Relaxed structures: Sc4HfNi5

Films of Sc4HfNi5 were cut with (110) or (101) faces. Each has the bulk's composition, and bare surfaces. Indices refer to the conventional cell of the ordered crystal (P4/mmm). On the cubic axes of the simpler crystal in which Sc and Hf aren't told apart, (110) is of the type {110} and (101) is of the type {510}. The in-plane lattice was held at the bulk's, and all atoms relaxed.

The (110) surface of Sc4HfNi5 (P4/mmm), 8.8 Å film, relaxed in r2SCAN:
40
Lattice="15.8848 0 0 0 4.4455 0 0 0 19.6206" pbc="T T F"
Hf 0 2.223 6.36
Sc 3.179 2.223 6.404
Sc 12.706 2.223 6.404
Sc 6.349 2.223 6.465
Sc 9.536 2.223 6.465
Ni 1.509 0 6.697
Ni 14.376 0 6.697
Ni 4.751 0 6.789
Ni 7.942 0 6.801
Ni 11.134 0 6.789
Ni 1.431 2.223 8.431
Ni 14.454 2.223 8.431
Ni 4.729 2.223 8.593
Ni 7.942 2.223 8.594
Ni 11.156 2.223 8.593
Hf 0 0 8.706
Sc 3.153 0 8.723
Sc 6.341 0 8.748
Sc 9.544 0 8.748
Sc 12.731 0 8.723
Hf 0 2.223 10.915
Sc 3.153 2.223 10.898
Sc 6.341 2.223 10.872
Sc 9.544 2.223 10.872
Sc 12.731 2.223 10.898
Ni 4.729 0 11.028
Ni 7.942 0 11.027
Ni 11.156 0 11.028
Ni 1.431 0 11.19
Ni 14.454 0 11.19
Ni 4.751 2.223 12.831
Ni 7.942 2.223 12.819
Ni 11.134 2.223 12.831
Ni 1.509 2.223 12.924
Ni 14.376 2.223 12.924
Sc 3.179 0 13.216
Sc 6.349 0 13.155
Sc 9.536 0 13.155
Sc 12.706 0 13.216
Hf 0 0 13.261

The (110) surface of Sc4HfNi5 (P4/mmm), 8.8 Å film, relaxed in PBEsol:
40
Lattice="15.76 0 0 0 4.414 0 0 0 19.6206" pbc="T T F"
Hf 0 2.207 6.374
Sc 3.156 2.207 6.423
Sc 12.604 2.207 6.423
Sc 6.3 2.207 6.488
Sc 9.46 2.207 6.488
Ni 1.507 0 6.716
Ni 14.253 0 6.716
Ni 4.714 0 6.809
Ni 7.88 0 6.823
Ni 11.046 0 6.809
Ni 1.431 2.207 8.434
Ni 14.329 2.207 8.434
Ni 4.691 2.207 8.58
Ni 7.88 2.207 8.588
Ni 11.069 2.207 8.58
Hf 0 0 8.715
Sc 3.132 0 8.736
Sc 12.628 0 8.736
Sc 6.292 0 8.762
Sc 9.468 0 8.762
Hf 0 2.207 10.906
Sc 3.132 2.207 10.884
Sc 6.292 2.207 10.859
Sc 9.468 2.207 10.859
Sc 12.628 2.207 10.884
Ni 4.691 0 11.04
Ni 7.88 0 11.033
Ni 11.069 0 11.04
Ni 1.431 0 11.187
Ni 14.329 0 11.187
Ni 4.714 2.207 12.811
Ni 7.88 2.207 12.797
Ni 11.046 2.207 12.811
Ni 1.507 2.207 12.905
Ni 14.253 2.207 12.905
Sc 6.3 0 13.133
Sc 9.46 0 13.133
Hf 0 0 13.246
Sc 3.156 0 13.197
Sc 12.604 0 13.197

The (101) surface of Sc4HfNi5 (P4/mmm), 9.2 Å film, relaxed in r2SCAN:
30
Lattice="16.1929 0 0 0 3.1435 0 0 0 21.6071" pbc="T T F"
Sc 9.123 0 6.743
Ni 1.151 1.572 6.705
Sc 12.339 0 7.217
Ni 4.115 1.572 7.216
Hf 15.557 0 7.663
Ni 7.783 1.572 8.13
Sc 2.452 0 8.304
Ni 10.606 1.572 8.299
Sc 5.722 0 8.633
Ni 13.744 1.572 8.861
Ni 0.4 1.572 9.484
Sc 8.797 0 9.873
Ni 3.846 1.572 9.907
Sc 11.819 0 10.266
Hf 14.971 0 10.804
Ni 6.875 1.572 10.804
Sc 1.93 0 11.341
Sc 4.952 0 11.734
Ni 9.903 1.572 11.7
Ni 13.349 1.572 12.124
Ni 0.005 1.572 12.746
Sc 8.028 0 12.974
Sc 11.297 0 13.303
Ni 3.143 1.572 13.308
Ni 5.966 1.572 13.477
Hf 14.385 0 13.944
Sc 1.41 0 14.39
Ni 9.634 1.572 14.391
Sc 4.626 0 14.864
Ni 12.598 1.572 14.903

The (101) surface of Sc4HfNi5 (P4/mmm), 9.2 Å film, relaxed in PBEsol:
30
Lattice="16.0661 0 0 0 3.1211 0 0 0 21.6071" pbc="T T F"
Ni 1.134 1.561 6.735
Sc 9.048 0 6.765
Sc 12.235 0 7.242
Ni 4.096 1.561 7.257
Hf 15.421 0 7.685
Ni 7.709 1.561 8.146
Sc 2.428 0 8.316
Ni 10.505 1.561 8.324
Sc 5.657 0 8.669
Ni 13.623 1.561 8.89
Ni 0.42 1.561 9.496
Sc 8.724 0 9.869
Ni 3.784 1.561 9.939
Sc 11.726 0 10.266
Hf 14.854 0 10.804
Ni 6.821 1.561 10.804
Sc 1.916 0 11.341
Sc 4.918 0 11.738
Ni 9.858 1.561 11.669
Ni 13.222 1.561 12.111
Ni 0.019 1.561 12.718
Sc 7.984 0 12.938
Sc 11.214 0 13.291
Ni 3.137 1.561 13.283
Ni 5.932 1.561 13.462
Hf 14.287 0 13.922
Sc 1.407 0 14.365
Ni 9.545 1.561 14.35
Sc 4.594 0 14.842
Ni 12.507 1.561 14.872
